Relaxed structures: Cs2ZrSe3

One point defect at a time was put into Cs2ZrSe3: Se vacancy (6-fold site); Zr vacancy; O interstitial. The perfect cell has 24 atoms. Its lattice was held, and the atoms relaxed.

Cs2ZrSe3 (Cmcm), relaxed in r2SCAN+D3(BJ)-ATM:
{"group": "Cmcm", "cell": {"a": 13.107, "b": 9.543, "c": 7.149}, "sites": [["Cs", "8g", 0.1545, 0.1632, 0.25], ["Se", "4c", 0, 0.1579, 0.75], ["Se", "8e", 0.1376, 0.5, 0], ["Zr", "4c", 0, 0.4181, 0.75]]}

A neutral Se vacancy (6-fold site) in Cs2ZrSe3 (Cmcm), 24-atom cell, relaxed in HSE06:
23
Lattice="0 -9.5795 0 -6.6693 -4.7897 -7.177 6.6693 4.7897 -7.177" pbc="T T T"
Zr 0.029 -4.076 -12.681
Se 0.022 -1.568 -12.649
Se 2.016 -4.872 -10.921
Se -1.863 -4.79 -10.759
Zr 0.123 -5.734 -9.511
Se 0.073 -8.214 -9.391
Cs -1.987 -1.558 -8.974
Cs 2.173 -1.63 -9.033
Cs -4.593 -6.282 -8.863
Cs 4.601 3.254 -8.883
Se -4.736 -9.579 -7.177
Se 0.611 -4.79 -7.177
Se 4.782 0 -7.177
Cs -4.593 -12.876 -5.491
Cs 4.601 -3.254 -5.471
Cs -1.987 -8.022 -5.38
Cs 2.173 -7.95 -5.321
Se 0.073 -1.366 -4.963
Zr 0.123 -3.845 -4.843
Se -1.863 -4.789 -3.595
Se 2.016 -4.707 -3.433
Se 0.022 -8.011 -1.705
Zr 0.029 -5.504 -1.673

A neutral Se vacancy (6-fold site) in Cs2ZrSe3 (Cmcm), 24-atom cell, relaxed in PBEsol:
23
Lattice="0 -9.4248 0 -6.5285 -4.7124 -7.0611 6.5285 4.7124 -7.0611" pbc="T T T"
Zr 0.005 -4.001 -12.453
Se -0.007 -1.505 -12.429
Se 2.008 -4.801 -10.775
Se -1.867 -4.705 -10.563
Zr 0.137 -5.651 -9.339
Se 0.084 -8.126 -9.24
Cs 2.116 -1.641 -8.893
Cs -1.927 -1.553 -8.801
Cs -4.516 -6.185 -8.708
Cs 4.472 3.186 -8.735
Se -4.628 -9.425 -7.061
Se 0.796 -4.712 -7.061
Se 4.626 0 -7.061
Cs -4.516 -12.664 -5.415
Cs 4.472 -3.186 -5.387
Cs -1.927 -7.872 -5.321
Cs 2.116 -7.784 -5.23
Se 0.084 -1.299 -4.882
Zr 0.137 -3.774 -4.784
Se -1.867 -4.72 -3.559
Se 2.008 -4.624 -3.347
Se -0.007 -7.92 -1.693
Zr 0.005 -5.424 -1.669

A neutral Se vacancy (6-fold site) in Cs2ZrSe3 (Cmcm), 24-atom cell, relaxed in r2SCAN:
23
Lattice="0 -9.5954 0 -6.6182 -4.7977 -7.1831 6.6182 4.7977 -7.1831" pbc="T T T"
Zr 0.019 -4.072 -12.658
Se 0.015 -1.56 -12.626
Se 2.016 -4.881 -10.927
Se -1.868 -4.787 -10.736
Zr 0.131 -5.753 -9.493
Se 0.068 -8.239 -9.363
Cs 2.141 -1.653 -9.036
Cs -4.562 -6.3 -8.861
Cs -1.964 -1.579 -8.938
Cs 4.546 3.252 -8.879
Se -4.717 -9.595 -7.183
Se 0.721 -4.798 -7.183
Se 4.739 0 -7.183
Cs -4.562 -12.891 -5.505
Cs 4.546 -3.252 -5.487
Cs -1.964 -8.016 -5.428
Cs 2.141 -7.943 -5.33
Se 0.068 -1.356 -5.003
Zr 0.131 -3.843 -4.873
Se -1.868 -4.808 -3.63
Se 2.016 -4.714 -3.439
Se 0.015 -8.035 -1.74
Zr 0.019 -5.523 -1.708

A neutral Se vacancy (6-fold site) in Cs2ZrSe3 (Cmcm), 24-atom cell, relaxed in r2SCAN+D3(BJ)-ATM:
23
Lattice="0 -9.5426 0 -6.5534 -4.7713 -7.1486 6.5534 4.7713 -7.1486" pbc="T T T"
Zr 0.014 -4.052 -12.594
Se 0.013 -1.543 -12.558
Se 2.014 -4.865 -10.881
Se -1.868 -4.767 -10.68
Zr 0.133 -5.731 -9.445
Se 0.065 -8.212 -9.3
Cs 2.113 -1.661 -8.988
Cs -1.939 -1.595 -8.865
Cs -4.513 -6.263 -8.8
Cs 4.495 3.239 -8.818
Se -4.659 -9.543 -7.149
Se 0.747 -4.771 -7.149
Se 4.67 0 -7.149
Cs -4.513 -12.823 -5.497
Cs 4.495 -3.239 -5.479
Cs -1.939 -7.948 -5.432
Cs 2.113 -7.881 -5.31
Se 0.065 -1.33 -4.997
Zr 0.133 -3.811 -4.852
Se -1.868 -4.776 -3.617
Se 2.014 -4.677 -3.416
Se 0.013 -8 -1.739
Zr 0.014 -5.491 -1.703

A neutral Zr vacancy in Cs2ZrSe3 (Cmcm), 24-atom cell, relaxed in HSE06:
23
Lattice="0 -9.5795 0 -6.6693 -4.7897 -7.177 6.6693 4.7897 -7.177" pbc="T T T"
Se -0.194 -1.607 -12.589
Zr -0.2 -4.08 -12.541
Cs 1.764 -8.093 -12.358
Se 1.608 -4.793 -10.693
Se -1.934 -4.772 -10.523
Cs 2.269 -1.513 -9.386
Cs 4.347 -6.197 -8.798
Cs -4.715 -6.454 -8.723
Zr -0.063 -5.402 -8.723
Cs -1.952 -1.518 -8.711
Se 0.287 -7.839 -8.548
Se 4.885 0.129 -7.472
Se -5.007 -9.838 -6.979
Se 1.579 -4.351 -6.977
Se -2.029 -4.87 -6.678
Se 0.903 -2.19 -6.299
Cs -2.055 -8.159 -5.356
Cs 4.317 -3.023 -5.38
Cs 2.149 -7.817 -5.278
Se -1.815 -4.756 -4.243
Se 2.057 -4.842 -3.353
Se -0.06 -8.092 -2.114
Zr 0.175 -5.607 -1.958

A neutral Zr vacancy in Cs2ZrSe3 (Cmcm), 24-atom cell, relaxed in PBEsol:
23
Lattice="0 -9.4248 0 -6.5285 -4.7124 -7.0611 6.5285 4.7124 -7.0611" pbc="T T T"
Zr -0.19 -4.003 -12.375
Se -0.138 -1.532 -12.429
Cs 1.768 -7.919 -12.193
Se 1.609 -4.738 -10.535
Se -1.925 -4.658 -10.331
Cs 2.154 -1.479 -9.204
Cs -4.629 -6.401 -8.696
Cs 4.225 -6.099 -8.561
Zr -0.071 -5.295 -8.572
Cs -1.879 -1.473 -8.548
Se 0.249 -7.747 -8.424
Se 4.721 0.087 -7.34
Se -4.867 -9.611 -6.953
Se 1.563 -4.157 -6.866
Se -1.925 -4.746 -6.51
Se 0.914 -2.052 -6.016
Cs -2.071 -7.997 -5.254
Cs 4.325 -2.995 -5.267
Cs 2.019 -7.913 -5.234
Se -1.733 -4.616 -4.008
Se 2.061 -4.918 -3.431
Se -0.123 -8.019 -2.1
Zr 0.126 -5.533 -2.027

A neutral Zr vacancy in Cs2ZrSe3 (Cmcm), 24-atom cell, relaxed in r2SCAN:
23
Lattice="0 -9.5954 0 -6.6182 -4.7977 -7.1831 6.6182 4.7977 -7.1831" pbc="T T T"
Zr -0.179 -4.083 -12.586
Se -0.161 -1.602 -12.63
Cs 1.769 -8.083 -12.425
Se 1.619 -4.821 -10.712
Se -1.932 -4.75 -10.522
Cs 2.163 -1.451 -9.378
Cs -4.68 -6.52 -8.838
Cs 4.291 -6.214 -8.715
Zr -0.08 -5.372 -8.741
Cs -1.9 -1.518 -8.682
Se 0.243 -7.832 -8.589
Se 4.823 0.086 -7.457
Se -4.937 -9.793 -7.051
Se 1.564 -4.132 -7.075
Se -1.974 -4.897 -6.602
Se 0.881 -2.067 -6.125
Cs 4.355 -3.064 -5.354
Cs -2.049 -8.211 -5.333
Cs 2.068 -8.013 -5.337
Se -1.772 -4.75 -4.129
Se 2.08 -5.003 -3.446
Se -0.081 -8.14 -2.072
Zr 0.157 -5.643 -2.025

A neutral Zr vacancy in Cs2ZrSe3 (Cmcm), 24-atom cell, relaxed in r2SCAN+D3(BJ)-ATM:
23
Lattice="0 -9.5426 0 -6.5534 -4.7713 -7.1486 6.5534 4.7713 -7.1486" pbc="T T T"
Se -0.175 -1.579 -12.57
Zr -0.179 -4.057 -12.528
Cs 1.75 -8.034 -12.37
Se 1.618 -4.793 -10.655
Se -1.934 -4.717 -10.472
Cs 2.114 -1.425 -9.336
Cs -4.641 -6.494 -8.821
Cs 4.256 -6.184 -8.672
Zr -0.091 -5.341 -8.699
Se 0.222 -7.803 -8.567
Cs -1.871 -1.512 -8.631
Se 4.76 0.077 -7.422
Se 1.55 -4.067 -7.052
Se -4.868 -9.727 -7.023
Se -1.959 -4.885 -6.557
Se 0.856 -2.036 -6.039
Cs -2.001 -8.2 -5.305
Cs 2.042 -7.971 -5.335
Cs 4.337 -3.05 -5.325
Se -1.752 -4.721 -4.087
Se 2.078 -4.987 -3.45
Se -0.067 -8.113 -2.05
Zr 0.16 -5.618 -2.024

A neutral O interstitial in Cs2ZrSe3 (Cmcm), 24-atom cell, relaxed in HSE06:
25
Lattice="0 -9.5795 0 -6.6693 -4.7897 -7.177 6.6693 4.7897 -7.177" pbc="T T T"
Zr 0.097 -4.004 -12.558
Se -0.011 -1.528 -12.524
Se -1.648 -4.973 -10.791
Se 1.924 -4.607 -10.745
O 0.897 -7.454 -9.711
Zr 0.198 -5.714 -9.023
Cs -2.154 -1.807 -9.007
Cs 4.685 3.224 -9.006
Cs -4.467 -6.385 -8.95
Cs 2.114 -1.526 -8.906
Se -0.204 -8.299 -8.484
Se -4.772 -9.554 -7.174
Se -1.682 -4.917 -7.193
Se 1.908 -4.88 -7.176
Se 4.966 -0.009 -7.184
Cs 4.665 -3.292 -5.49
Se 0.014 -1.577 -5.474
Zr 0.06 -4.058 -5.42
Cs -4.463 -12.773 -5.341
Cs 2.191 1.497 -5.293
Cs -1.993 -8.006 -5.249
Se -1.71 -4.794 -3.575
Se 1.881 -4.781 -3.604
Se 0.169 -8.047 -1.805
Zr 0.105 -5.564 -1.797

A neutral O interstitial in Cs2ZrSe3 (Cmcm), 24-atom cell, relaxed in PBEsol:
25
Lattice="0 -9.4248 0 -6.5285 -4.7124 -7.0611 6.5285 4.7124 -7.0611" pbc="T T T"
Zr 0.1 -3.944 -12.349
Se 0.017 -1.47 -12.294
Se -1.657 -4.897 -10.607
Se 1.927 -4.579 -10.575
O 0.892 -7.393 -9.574
Zr 0.187 -5.653 -8.868
Cs -2.101 -1.789 -8.862
Cs 4.599 3.17 -8.859
Cs -4.4 -6.279 -8.799
Cs 2.058 -1.515 -8.786
Se -0.181 -8.218 -8.275
Se -4.623 -9.39 -7.062
Se -1.694 -4.858 -7.074
Se 1.904 -4.782 -7.066
Se 4.82 -0.002 -7.065
Cs 4.597 -3.225 -5.408
Se -0.032 -1.494 -5.434
Cs -4.37 -12.555 -5.276
Zr 0.05 -3.973 -5.342
Cs -1.947 -7.855 -5.156
Cs 2.128 1.491 -5.195
Se 1.881 -4.676 -3.554
Se -1.716 -4.697 -3.514
Se 0.168 -7.945 -1.783
Zr 0.105 -5.463 -1.769

A neutral O interstitial in Cs2ZrSe3 (Cmcm), 24-atom cell, relaxed in r2SCAN:
25
Lattice="0 -9.5954 0 -6.6182 -4.7977 -7.1831 6.6182 4.7977 -7.1831" pbc="T T T"
Zr 0.107 -4.008 -12.565
Se 0.01 -1.523 -12.523
Se -1.651 -4.969 -10.799
Se 1.932 -4.63 -10.75
O 0.89 -7.48 -9.733
Cs -4.444 -6.399 -8.968
Zr 0.189 -5.727 -9.03
Cs -2.139 -1.824 -9.012
Cs 4.667 3.231 -9.017
Cs 2.072 -1.508 -8.927
Se -0.278 -8.311 -8.531
Se -4.708 -9.563 -7.18
Se -1.69 -4.923 -7.193
Se 1.909 -4.898 -7.183
Se 4.916 -0.003 -7.186
Cs 4.651 -3.291 -5.47
Se 0.02 -1.577 -5.47
Cs -4.435 -12.787 -5.353
Zr 0.062 -4.068 -5.422
Cs -1.956 -8.02 -5.253
Cs 2.163 1.498 -5.297
Se -1.712 -4.804 -3.574
Se 1.888 -4.797 -3.608
Se 0.178 -8.064 -1.793
Zr 0.108 -5.572 -1.793

A neutral O interstitial in Cs2ZrSe3 (Cmcm), 24-atom cell, relaxed in r2SCAN+D3(BJ)-ATM:
25
Lattice="0 -9.5426 0 -6.5534 -4.7713 -7.1486 6.5534 4.7713 -7.1486" pbc="T T T"
Zr 0.111 -3.982 -12.502
Se 0.021 -1.5 -12.452
Se -1.651 -4.94 -10.748
Se 1.931 -4.612 -10.695
O 0.873 -7.462 -9.696
Zr 0.183 -5.704 -8.986
Cs -2.117 -1.826 -8.97
Cs 4.636 3.215 -8.976
Cs -4.409 -6.365 -8.931
Cs 2.037 -1.492 -8.889
Se -0.309 -8.275 -8.497
Se -1.69 -4.9 -7.157
Se -4.639 -9.504 -7.146
Se 1.906 -4.874 -7.149
Se 4.853 0.003 -7.15
Zr 0.063 -4.044 -5.395
Cs 4.618 -3.267 -5.44
Se 0.021 -1.556 -5.441
Cs -4.393 -12.713 -5.339
Cs 2.135 1.492 -5.271
Cs -1.927 -7.973 -5.221
Se -1.711 -4.776 -3.555
Se 1.889 -4.769 -3.591
Se 0.182 -8.028 -1.78
Zr 0.11 -5.539 -1.782
